Relaxed structures: Hf2Ti3CN4

Biaxial strain was applied to Hf2Ti3CN4 in the (100) plane. Positive strain is tensile. Indices refer to the conventional cell of the ordered crystal (C2/m). On the tetragonal axes of the simpler crystal in which Ti and Hf aren't told apart, (100) is of the type {100}. The atoms and the rest of the lattice relaxed, so that the only stress is the imposed one.

Hf2Ti3CN4 (C2/m), +1% biaxial strain in the (100) plane, relaxed in LDA (VASP):
{"group": "C2/m", "cell": {"a": 9.678, "b": 4.365, "c": 6.841, "beta": 134.52}, "sites": [["C", "2d", 0, 0.5, 0.5], ["Hf", "4i", 0.098, 0.5, 0.8995], ["N", "4i", 0.0972, 0, 0.8985], ["N", "4i", 0.2054, 0.5, 0.31], ["Ti", "2c", 0, 0, 0.5], ["Ti", "4i", 0.2086, 0, 0.3104]]}

Hf2Ti3CN4 (C2/m), +2% biaxial strain in the (100) plane, relaxed in LDA (VASP):
{"group": "C2/m", "cell": {"a": 9.696, "b": 4.408, "c": 6.81, "beta": 134.05}, "sites": [["C", "2d", 0, 0.5, 0.5], ["Hf", "4i", 0.0983, 0.5, 0.9001], ["N", "4i", 0.0978, 0, 0.8988], ["N", "4i", 0.2052, 0.5, 0.3102], ["Ti", "2c", 0, 0, 0.5], ["Ti", "4i", 0.2094, 0, 0.3112]]}

Hf2Ti3CN4 (C2/m), +3% biaxial strain in the (100) plane, relaxed in LDA (VASP):
{"group": "C2/m", "cell": {"a": 9.719, "b": 4.451, "c": 6.78, "beta": 133.61}, "sites": [["C", "2d", 0, 0.5, 0.5], ["Hf", "4i", 0.0987, 0.5, 0.9007], ["N", "4i", 0.0984, 0, 0.8992], ["N", "4i", 0.205, 0.5, 0.3104], ["Ti", "2c", 0, 0, 0.5], ["Ti", "4i", 0.2104, 0, 0.3121]]}

Hf2Ti3CN4 (C2/m), +3% biaxial strain in the (100) plane, other dimensions held, relaxed in LDA (VASP):
{"group": "C2/m", "cell": {"a": 9.811, "b": 4.451, "c": 6.875, "beta": 134.17}, "sites": [["C", "2d", 0, 0.5, 0.5], ["Hf", "4i", 0.0983, 0.5, 0.9001], ["N", "4i", 0.0989, 0, 0.8995], ["N", "4i", 0.2042, 0.5, 0.3091], ["Ti", "2c", 0, 0, 0.5], ["Ti", "4i", 0.2108, 0, 0.3126]]}
